Relaxed structures: BaRuO3

Shear strain was applied to BaRuO3 between [1-100] and [11-20]. The strain is the decrease of the right angle between them, in hundredths of a radian. Only the atoms relaxed in the strained cells.

BaRuO3 (R-3m), relaxed in BEEF-vdW (VASP):
{"group": "R-3m", "cell": {"a": 5.821, "c": 21.891}, "sites": [["Ba", "3a", 0, 0, 0], ["Ba", "6c", 0, 0, 0.2196], ["O", "9e", 0, 0.5, 0], ["O", "18h", 0.0218, 0.5109, 0.2253], ["Ru", "3b", 0, 0, 0.5], ["Ru", "6c", 0, 0, 0.3832]]}

BaRuO3 (R-3m), relaxed in AM05 (SIESTA):
{"group": "R-3m", "cell": {"a": 5.725, "c": 21.614}, "sites": [["Ba", "3a", 0, 0, 0], ["Ba", "6c", 0, 0, 0.22], ["O", "9e", 0, 0.5, 0], ["O", "18h", 0.0214, 0.5107, 0.2254], ["Ru", "3b", 0, 0, 0.5], ["Ru", "6c", 0, 0, 0.3831]]}

BaRuO3 (R-3m), +1.8% shear strain between [1-100] and [11-20], relaxed in r2SCAN (our DFT code):
{"group": "P-1", "cell": {"a": 5.707, "b": 5.752, "c": 7.904, "alpha": 68.9, "beta": 68.96, "gamma": 60.78}, "sites": [["Ba", "1a", 0, 0, 0], ["Ba", "2i", 0.2184, 0.2177, 0.3448], ["O", "1c", 0, 0.5, 0], ["O", "1d", 0.5, 0, 0], ["O", "1e", 0.5, 0.5, 0], ["O", "2i", 0.2472, 0.714, 0.3238], ["O", "2i", 0.2844, 0.2849, 0.6761], ["O", "2i", 0.2866, 0.7511, 0.6762], ["Ru", "1h", 0.5, 0.5, 0.5], ["Ru", "2i", 0.383, 0.3828, 0.851]]}

BaRuO3 (R-3m), +1.8% shear strain between [1-100] and [11-20], relaxed in PBEsol (our DFT code):
{"group": "P-1", "cell": {"a": 5.645, "b": 5.689, "c": 7.878, "alpha": 69.06, "beta": 69.12, "gamma": 60.78}, "sites": [["Ba", "1a", 0, 0, 0], ["Ba", "2i", 0.2188, 0.2185, 0.3436], ["O", "1c", 0, 0.5, 0], ["O", "1d", 0.5, 0, 0], ["O", "1e", 0.5, 0.5, 0], ["O", "2i", 0.2454, 0.7153, 0.3237], ["O", "2i", 0.2834, 0.2837, 0.6762], ["O", "2i", 0.2855, 0.7526, 0.6765], ["Ru", "1h", 0.5, 0.5, 0.5], ["Ru", "2i", 0.383, 0.3825, 0.8511]]}

BaRuO3 (R-3m), +1.8% shear strain between [1-100] and [11-20], relaxed in HSE06 (our DFT code):
{"group": "P-1", "cell": {"a": 5.695, "b": 5.74, "c": 7.842, "alpha": 68.77, "beta": 68.83, "gamma": 60.78}, "sites": [["Ba", "1a", 0, 0, 0], ["Ba", "2i", 0.2183, 0.2174, 0.3452], ["O", "1c", 0, 0.5, 0], ["O", "1d", 0.5, 0, 0], ["O", "1e", 0.5, 0.5, 0], ["O", "2i", 0.2493, 0.7133, 0.3228], ["O", "2i", 0.2848, 0.2856, 0.6772], ["O", "2i", 0.2871, 0.7494, 0.6769], ["Ru", "1h", 0.5, 0.5, 0.5], ["Ru", "2i", 0.383, 0.3832, 0.8509]]}

BaRuO3 (R-3m), +3.6% shear strain between [1-100] and [11-20], relaxed in r2SCAN (our DFT code):
{"group": "P-1", "cell": {"a": 5.662, "b": 5.752, "c": 7.893, "alpha": 69.1, "beta": 69.22, "gamma": 61.56}, "sites": [["Ba", "1a", 0, 0, 0], ["Ba", "2i", 0.2183, 0.2171, 0.3448], ["O", "1c", 0, 0.5, 0], ["O", "1d", 0.5, 0, 0], ["O", "1e", 0.5, 0.5, 0], ["O", "2i", 0.2472, 0.7136, 0.3238], ["O", "2i", 0.2833, 0.2843, 0.676], ["O", "2i", 0.2876, 0.7494, 0.6763], ["Ru", "1h", 0.5, 0.5, 0.5], ["Ru", "2i", 0.383, 0.3827, 0.8509]]}

BaRuO3 (R-3m), +3.6% shear strain between [1-100] and [11-20], relaxed in PBEsol (our DFT code):
{"group": "P-1", "cell": {"a": 5.601, "b": 5.69, "c": 7.868, "alpha": 69.26, "beta": 69.38, "gamma": 61.56}, "sites": [["Ba", "1a", 0, 0, 0], ["Ba", "2i", 0.2187, 0.2181, 0.3436], ["O", "1c", 0, 0.5, 0], ["O", "1d", 0.5, 0, 0], ["O", "1e", 0.5, 0.5, 0], ["O", "2i", 0.2454, 0.7151, 0.3237], ["O", "2i", 0.2823, 0.2829, 0.676], ["O", "2i", 0.2864, 0.7506, 0.6767], ["Ru", "1h", 0.5, 0.5, 0.5], ["Ru", "2i", 0.3829, 0.3821, 0.851]]}

BaRuO3 (R-3m), +3.6% shear strain between [1-100] and [11-20], relaxed in HSE06 (our DFT code):
{"group": "P-1", "cell": {"a": 5.651, "b": 5.741, "c": 7.831, "alpha": 68.97, "beta": 69.09, "gamma": 61.56}, "sites": [["Ba", "1a", 0, 0, 0], ["Ba", "2i", 0.2185, 0.2162, 0.3451], ["O", "1c", 0, 0.5, 0], ["O", "1d", 0.5, 0, 0], ["O", "1e", 0.5, 0.5, 0], ["O", "2i", 0.2494, 0.7128, 0.3226], ["O", "2i", 0.2835, 0.2854, 0.6773], ["O", "2i", 0.2877, 0.7484, 0.6766], ["Ru", "1h", 0.5, 0.5, 0.5], ["Ru", "2i", 0.3828, 0.3835, 0.8508]]}

BaRuO3 (R-3m), +5.4% shear strain between [1-100] and [11-20], relaxed in r2SCAN (our DFT code):
{"group": "P-1", "cell": {"a": 5.617, "b": 5.753, "c": 7.882, "alpha": 69.29, "beta": 69.48, "gamma": 62.34}, "sites": [["Ba", "1a", 0, 0, 0], ["Ba", "2i", 0.2183, 0.2164, 0.3447], ["O", "1c", 0, 0.5, 0], ["O", "1d", 0.5, 0, 0], ["O", "1e", 0.5, 0.5, 0], ["O", "2i", 0.2472, 0.7131, 0.3238], ["O", "2i", 0.282, 0.2837, 0.6759], ["O", "2i", 0.2885, 0.7478, 0.6763], ["Ru", "1h", 0.5, 0.5, 0.5], ["Ru", "2i", 0.383, 0.3826, 0.8508]]}

BaRuO3 (R-3m), +5.4% shear strain between [1-100] and [11-20], relaxed in PBEsol (our DFT code):
{"group": "P-1", "cell": {"a": 5.557, "b": 5.691, "c": 7.857, "alpha": 69.46, "beta": 69.65, "gamma": 62.34}, "sites": [["Ba", "1a", 0, 0, 0], ["Ba", "2i", 0.2187, 0.2178, 0.3435], ["O", "1c", 0, 0.5, 0], ["O", "1d", 0.5, 0, 0], ["O", "1e", 0.5, 0.5, 0], ["O", "2i", 0.2454, 0.715, 0.3237], ["O", "2i", 0.2811, 0.2821, 0.6758], ["O", "2i", 0.2873, 0.7487, 0.6768], ["Ru", "1h", 0.5, 0.5, 0.5], ["Ru", "2i", 0.3829, 0.3817, 0.8509]]}

BaRuO3 (R-3m), +5.4% shear strain between [1-100] and [11-20], relaxed in BEEF-vdW (VASP):
{"group": "P-1", "cell": {"a": 5.686, "b": 5.824, "c": 8.001, "alpha": 69.35, "beta": 69.54, "gamma": 62.34}, "sites": [["Ba", "1a", 0, 0, 0], ["Ba", "2i", 0.2195, 0.2179, 0.341], ["O", "1c", 0, 0.5, 0], ["O", "1d", 0.5, 0, 0], ["O", "1e", 0.5, 0.5, 0], ["O", "2i", 0.2472, 0.7125, 0.3242], ["O", "2i", 0.282, 0.2841, 0.6757], ["O", "2i", 0.2889, 0.748, 0.6758], ["Ru", "1h", 0.5, 0.5, 0.5], ["Ru", "2i", 0.3831, 0.3829, 0.8503]]}

BaRuO3 (R-3m), +5.4% shear strain between [1-100] and [11-20], relaxed in HSE06 (our DFT code):
{"group": "P-1", "cell": {"a": 5.606, "b": 5.742, "c": 7.82, "alpha": 69.17, "beta": 69.36, "gamma": 62.34}, "sites": [["Ba", "1a", 0, 0, 0], ["Ba", "2i", 0.219, 0.2146, 0.3451], ["O", "1c", 0, 0.5, 0], ["O", "1d", 0.5, 0, 0], ["O", "1e", 0.5, 0.5, 0], ["O", "2i", 0.2498, 0.7131, 0.3222], ["O", "2i", 0.2822, 0.2857, 0.6774], ["O", "2i", 0.2873, 0.7481, 0.676], ["Ru", "1h", 0.5, 0.5, 0.5], ["Ru", "2i", 0.3824, 0.3844, 0.8505]]}

BaRuO3 (R-3m), +5.4% shear strain between [1-100] and [11-20], relaxed in HISS (our DFT code) (doubtful: the cells may differ in a second way, such as a distortion that only some of them made, so their differences needn't come from the stated change):
{"group": "P-1", "cell": {"a": 5.594, "b": 5.73, "c": 7.754, "alpha": 69.03, "beta": 69.22, "gamma": 62.34}, "sites": [["Ba", "1a", 0, 0, 0], ["Ba", "2i", 0.2227, 0.2097, 0.3428], ["O", "1c", 0, 0.5, 0], ["O", "1d", 0.5, 0, 0], ["O", "1e", 0.5, 0.5, 0], ["O", "2i", 0.2508, 0.7234, 0.3213], ["O", "2i", 0.2794, 0.7533, 0.6738], ["O", "2i", 0.2868, 0.2821, 0.6809], ["Ru", "1h", 0.5, 0.5, 0.5], ["Ru", "2i", 0.3833, 0.384, 0.8465]]}

BaRuO3 (R-3m), +5.4% shear strain between [1-100] and [11-20], relaxed in AM05 (SIESTA):
{"group": "P-1", "cell": {"a": 5.592, "b": 5.727, "c": 7.894, "alpha": 69.42, "beta": 69.61, "gamma": 62.34}, "sites": [["Ba", "1a", 0, 0, 0], ["Ba", "2i", 0.2198, 0.2188, 0.34], ["O", "1c", 0, 0.5, 0], ["O", "1d", 0.5, 0, 0], ["O", "1e", 0.5, 0.5, 0], ["O", "2i", 0.2468, 0.7134, 0.3239], ["O", "2i", 0.2817, 0.2832, 0.6756], ["O", "2i", 0.2886, 0.7474, 0.6765], ["Ru", "1h", 0.5, 0.5, 0.5], ["Ru", "2i", 0.3831, 0.382, 0.8505]]}
